Hf2In2C (R-3m)

This crystal was modelled from Zr2In2C (R-3m) by replacing Zr by Hf.

How was it computed?
Structure relaxed by r2SCAN in our DFT code. Also run on that structure: RPA@r2SCAN (VASP). Relaxed separately: PBEsol (our DFT code) and the machine-learned potential PET-OMAD-S.

Computing times, on virtual CPUs of a shared AMD EPYC server
Method | k-points | One run
r2SCAN (our DFT code) | 14×14×14 | 2 min on 1 CPU
r2SCAN (VASP) | 14×14×14 | not given
PBEsol (our DFT code) | 14×14×14 | 68 s on 1 CPU
v2-sregTM (VASP) | 14×14×14 | not given
r2SCAN+SOC (our DFT code) | 14×14×14 | 76 s on 4 CPUs
HSE06 (our DFT code) | 11×11×11 | 35 s on 16 CPUs
RPA@r2SCAN (VASP) | n/a | not given
PET-OMAD-S | n/a | under 1 s on 1 CPU
One run is the wall time to compute the 5-atom cell from scratch, at fixed geometry with those k-points, plus any analysis of its bands, orbitals and charges, which differs between methods. The RPA's time for a cell covers about twenty starts of its program, on the primitive cell and several k-meshes, which count as one run.

The formation energy's elemental references include diamond-cubic C. The RPA's numerical error is about 5 meV per atom in a crystal with a clear gap and 15 in one without, or at times three times that, so it doesn't resolve smaller differences. The density of states is a broadened average over interpolated bands, and can be 20% or more from the value at the Fermi level itself.

Where are the atoms?
The crystal is trigonal (R-3m). Its primitive cell in POSCAR format:
Hf2In2C
1.0
3.3303 0 0
-1.6651 -2.8841 0
0 1.9227 -10.1179
C Hf In
1 2 2
Direct
0 0 0
0.7064 0.4129 0.1193
0.2936 0.5871 0.8807
0.5461 0.0922 0.6383
0.4539 0.9078 0.3617

What does the calculation predict?
Property | r2SCAN | PBEsol | RPA@r2SCAN | PET-OMAD-S
Formation energy (eV/atom) | −0.645 | −0.578 | −0.562 | −0.600
Volume per atom (Å³) | 19.44 | 18.99 | n/a | 18.96
Bulk modulus (GPa) | n/a | 113 | n/a | 103
Density of states at E_F (states/eV per atom) | 0.33 | 0.38 | n/a | n/a
Highest phonon at Γ (cm⁻¹) | n/a | 616 | n/a | 608

It has no band gap in r2SCAN, and the states at the Fermi level are mainly Hf d and In p. It has none in HSE06 either.

What is known of its stability?
At 0 K, PBEsol finds no imaginary vibration at the zone centre.